Relaxed structures: W2Ir9Pt

One point defect at a time was put into W2Ir9Pt: Ir vacancy (site 1 of 4); W-on-Ir antisite (site 3 of 4). The perfect cell has 48 atoms. Its lattice was held, and the atoms relaxed.

A neutral Ir vacancy (site 1 of 4) in W2Ir9Pt (P4/mmm), 48-atom cell, relaxed in r2SCAN:
{"group": "I4/mmm", "cell": {"a": 7.748, "c": 23.193}, "sites": [["Ir", "2a", 0, 0, 0], ["Ir", "4c", 0, 0.5, 0], ["Ir", "4e", 0, 0, 0.1673], ["Ir", "4e", 0, 0, 0.3338], ["Ir", "8g", 0, 0.5, 0.1678], ["Ir", "16n", 0, 0.2498, 0.2505], ["Ir", "16n", 0, 0.2501, 0.0862], ["Ir", "16n", 0, 0.2523, 0.4136], ["Pt", "8h", 0.2468, 0.2468, 0.5], ["W", "16m", 0.2497, 0.2497, 0.3364]]}

A neutral Ir vacancy (site 1 of 4) in W2Ir9Pt (P4/mmm), 48-atom cell, relaxed in PBEsol:
{"group": "I4/mmm", "cell": {"a": 7.719, "c": 23.097}, "sites": [["Ir", "2b", 0, 0, 0.5], ["Ir", "4c", 0, 0.5, 0], ["Ir", "4e", 0, 0, 0.1661], ["Ir", "4e", 0, 0, 0.3329], ["Ir", "8g", 0, 0.5, 0.1675], ["Ir", "16n", 0, 0.2498, 0.2495], ["Ir", "16n", 0, 0.2501, 0.4142], ["Ir", "16n", 0, 0.2521, 0.086], ["Pt", "8h", 0.2467, 0.2467, 0], ["W", "16m", 0.2498, 0.2498, 0.1639]]}

A neutral W-on-Ir antisite (site 3 of 4) in W2Ir9Pt (P4/mmm), 48-atom cell, relaxed in r2SCAN:
{"group": "I4mm", "cell": {"a": 7.748, "c": 23.193}, "sites": [["Ir", "2a", 0, 0, 0.2496], ["Ir", "2a", 0, 0, 0.4174], ["Ir", "2a", 0, 0, 0.5825], ["Ir", "2a", 0, 0, 0.7503], ["Ir", "2a", 0, 0, 0.9182], ["Ir", "4b", 0, 0.5, 0.0825], ["Ir", "4b", 0, 0.5, 0.2513], ["Ir", "4b", 0, 0.5, 0.4168], ["Ir", "8d", 0, 0.2488, 0.1631], ["Ir", "8d", 0, 0.2492, 0.8367], ["Ir", "8d", 0, 0.25, 0.3363], ["Ir", "8d", 0, 0.2502, 0.4997], ["Ir", "8d", 0, 0.2507, 0.6642], ["Ir", "8d", 0, 0.2511, 0.0003], ["Pt", "8c", 0.2496, 0.2496, 0.2498], ["W", "2a", 0, 0, 0.0822], ["W", "8c", 0.248, 0.248, 0.5856], ["W", "8c", 0.2499, 0.2499, 0.414]]}

A neutral W-on-Ir antisite (site 3 of 4) in W2Ir9Pt (P4/mmm), 48-atom cell, relaxed in PBEsol:
{"group": "I4mm", "cell": {"a": 7.719, "c": 23.097}, "sites": [["Ir", "2a", 0, 0, 0.0827], ["Ir", "2a", 0, 0, 0.2502], ["Ir", "2a", 0, 0, 0.4179], ["Ir", "2a", 0, 0, 0.7497], ["Ir", "2a", 0, 0, 0.9173], ["Ir", "4b", 0, 0.5, 0.0827], ["Ir", "4b", 0, 0.5, 0.2512], ["Ir", "4b", 0, 0.5, 0.4166], ["Ir", "8d", 0, 0.2489, 0.6635], ["Ir", "8d", 0, 0.2492, 0.3363], ["Ir", "8d", 0, 0.25, 0.836], ["Ir", "8d", 0, 0.2502, 0.9997], ["Ir", "8d", 0, 0.2506, 0.1645], ["Ir", "8d", 0, 0.2511, 0.5002], ["Pt", "8c", 0.2496, 0.2496, 0.7498], ["W", "2a", 0, 0, 0.5824], ["W", "8c", 0.2482, 0.2482, 0.0854], ["W", "8c", 0.2499, 0.2499, 0.9143]]}
